Relaxed structures: SnSSe

In a sheet of SnSSe, every Sn atom was replaced by Ti, Ge or Hf. Each began in the structure of SnSSe, and the atoms and the in-plane lattice relaxed within its symmetry.

A sheet of GeSSe, held on the lattice of SnSSe, relaxed in LDA (GPAW):
3
Lattice="3.688 0 0 -1.844 3.1939 0 0 0 16.0775" pbc="T T F"
Se 1.844 1.065 6.668
Ge 0 2.129 8.107
S 0 0 9.413
